Relaxed structures: BaMgO2

In BaMgO2, every Ba atom was replaced by Ca or Sr. Each began in the structure of BaMgO2, and the atoms and the lattice relaxed within its symmetry.

BaMgO2 (P3121), relaxed in vdW-DF3-opt1 (Quantum ESPRESSO):
{"group": "P3_121", "cell": {"a": 5.892, "c": 6.739}, "sites": [["Ba", "3a", 0, 0.3452, "2/3"], ["Mg", "3b", 0, 0.4231, "1/6"], ["O", "6c", 0.1287, 0.701, 0.9593]]}

BaMgO2 (P3121), relaxed in r2SCAN+D3(BJ)-ATM (our DFT code):
{"group": "P3_121", "cell": {"a": 5.884, "c": 6.73}, "sites": [["Ba", "3a", 0, 0.3448, "2/3"], ["Mg", "3b", 0, 0.4245, "1/6"], ["O", "6c", 0.1303, 0.702, 0.9598]]}

BaMgO2 (P3121), relaxed in PBEsol+D3 (SIESTA):
{"group": "P3_121", "cell": {"a": 5.87, "c": 6.718}, "sites": [["Ba", "3a", 0, 0.3458, "2/3"], ["Mg", "3b", 0, 0.4194, "1/6"], ["O", "6c", 0.1218, 0.6968, 0.9571]]}

CaMgO2 (P3121), relaxed in r2SCAN (our DFT code):
{"group": "P3_121", "cell": {"a": 5.48, "c": 6.388}, "sites": [["Ca", "3a", 0, 0.3537, "2/3"], ["Mg", "3b", 0, 0.4, "1/6"], ["O", "6c", 0.0695, 0.6662, 0.9346]]}

CaMgO2 (P3121), relaxed in PBEsol (our DFT code):
{"group": "P3_121", "cell": {"a": 5.466, "c": 6.39}, "sites": [["Ca", "3a", 0, 0.3551, "2/3"], ["Mg", "3b", 0, 0.3975, "1/6"], ["O", "6c", 0.0645, 0.6629, 0.9332]]}

CaMgO2 (P3121), relaxed in r2SCAN+D3(BJ)-ATM (our DFT code):
{"group": "P3_121", "cell": {"a": 5.464, "c": 6.363}, "sites": [["Ca", "3a", 0, 0.3533, "2/3"], ["Mg", "3b", 0, 0.3998, "1/6"], ["O", "6c", 0.0694, 0.6664, 0.9346]]}

CaMgO2 (P3121), relaxed in HSE06 (our DFT code):
{"group": "P3_121", "cell": {"a": 5.479, "c": 6.399}, "sites": [["Ca", "3a", 0, 0.3542, "2/3"], ["Mg", "3b", 0, 0.4003, "1/6"], ["O", "6c", 0.069, 0.666, 0.9343]]}

SrMgO2 (P3121), relaxed in vdW-DF3-opt1 (Quantum ESPRESSO):
{"group": "P3_121", "cell": {"a": 5.679, "c": 6.525}, "sites": [["Mg", "3b", 0, 0.4112, "1/6"], ["O", "6c", 0.0993, 0.6841, 0.9464], ["Sr", "3a", 0, 0.3479, "2/3"]]}

SrMgO2 (P3121), relaxed in r2SCAN+D3(BJ)-ATM (our DFT code):
{"group": "P3_121", "cell": {"a": 5.677, "c": 6.516}, "sites": [["Mg", "3b", 0, 0.4132, "1/6"], ["O", "6c", 0.1027, 0.6865, 0.9477], ["Sr", "3a", 0, 0.3472, "2/3"]]}

SrMgO2 (P3121), relaxed in PBEsol+D3 (SIESTA):
{"group": "P3_121", "cell": {"a": 5.669, "c": 6.523}, "sites": [["Mg", "3b", 0, 0.4079, "1/6"], ["O", "6c", 0.0946, 0.6812, 0.9456], ["Sr", "3a", 0, 0.3492, "2/3"]]}

SrMgO2 (P3121), held on the lattice of BaMgO2, relaxed in r2SCAN (our DFT code):
{"group": "P3_121", "cell": {"a": 5.902, "c": 6.753}, "sites": [["Mg", "3b", 0, 0.4169, "1/6"], ["O", "6c", 0.1078, 0.6857, 0.948], ["Sr", "3a", 0, 0.3521, "2/3"]]}

SrMgO2 (P3121), held on the lattice of BaMgO2, relaxed in PBEsol (our DFT code):
{"group": "P3_121", "cell": {"a": 5.87, "c": 6.718}, "sites": [["Mg", "3b", 0, 0.4139, "1/6"], ["O", "6c", 0.1013, 0.6819, 0.9453], ["Sr", "3a", 0, 0.3524, "2/3"]]}

SrMgO2 (P3121), held on the lattice of BaMgO2, relaxed in r2SCAN+D3(BJ)-ATM (our DFT code):
{"group": "P3_121", "cell": {"a": 5.884, "c": 6.73}, "sites": [["Mg", "3b", 0, 0.4166, "1/6"], ["O", "6c", 0.1072, 0.6859, 0.9479], ["Sr", "3a", 0, 0.3513, "2/3"]]}

SrMgO2 (P3121), held on the lattice of BaMgO2, relaxed in HSE06 (our DFT code):
{"group": "P3_121", "cell": {"a": 5.894, "c": 6.741}, "sites": [["Mg", "3b", 0, 0.4171, "1/6"], ["O", "6c", 0.1064, 0.6851, 0.947], ["Sr", "3a", 0, 0.3527, "2/3"]]}
